Computed properties of BaCd2In2S6 (I4mm)

This crystal was built from Pb3In2O6 (I4/mmm; itself made from Ba3In2O6 by substitution) by replacing Pb by Ba, then replacing O by S, then replacing 66.7% of the Ba by Cd in an ordered pattern.

How was it computed?
We optimised the atoms and lattice with plane-wave r2SCAN in our DFT code, keeping the symmetry. For comparison we relaxed it with PBEsol (our DFT code), the machine-learned potential SevenNet-l3i5 and r2SCAN+D3(BJ) (our DFT code).

Computing times, on virtual CPUs of a shared Intel Xeon (Granite Rapids) server
Method | k-points | One run
r2SCAN (our DFT code) | 6×6×6 | 93 s on 1 CPU
r2SCAN (VASP) | 6×6×6 | not given
PBEsol (our DFT code) | 6×6×6 | 51 s on 1 CPU
r2SCAN+D3(BJ) (our DFT code) | 6×6×6 | 2 min on 1 CPU
SevenNet-l3i5 | n/a | under 1 s on 1 CPU
One run is the wall time to compute the 11-atom cell from scratch, at fixed geometry with those k-points, plus any analysis of its bands, orbitals and charges, which differs between methods.

A machine-learned potential finds that this structure, once disturbed, distorts and gains at least 227 meV per atom. The density of states is a broadened average over interpolated bands, and can be 20% or more from the value at the Fermi level itself. The orbitals' densities at the program's own Fermi level add up to more than the r2SCAN density of states. Two such values in three are over 10% too low, and some by half. The formation energy's elemental references include the S8 molecule.

What does the calculation predict?
Formation energy (eV/atom): r2SCAN gives −0.747, PBEsol gives −0.559, SevenNet-l3i5 gives −0.556, r2SCAN+D3(BJ) gives −0.799
Volume per atom (Å³): r2SCAN gives 25.97, PBEsol gives 25.03, SevenNet-l3i5 gives 27.11, r2SCAN+D3(BJ) gives 25.36
Density of states within 0.4 eV of E_F (states/eV per atom): r2SCAN gives 0.23, PBEsol gives 0.28, r2SCAN+D3(BJ) gives 0.23

It has no band gap in r2SCAN, and the states at the Fermi level are mainly S p.

What is known of its stability?
At 0 K, SevenNet-l3i5 finds it unstable, with imaginary vibration at the zone centre (down to 130i cm⁻¹).

Where are the atoms?
The crystal is tetragonal, I4mm (No. 107), with a = 4.791 Å, c = 24.892 Å. Its sites are S 2a (0, 0, 0.1981), 2a (0, 0, 0.7971), 4b (0, 1/2, 0.0623), 4b (0, 1/2, 0.4231); In 2a (0, 0, 0.0999), 2a (0, 0, 0.8978); Ba 2a (0, 0, 0.3282); Cd 2a (0, 0, 0.6973), 2a (0, 0, 0.5107).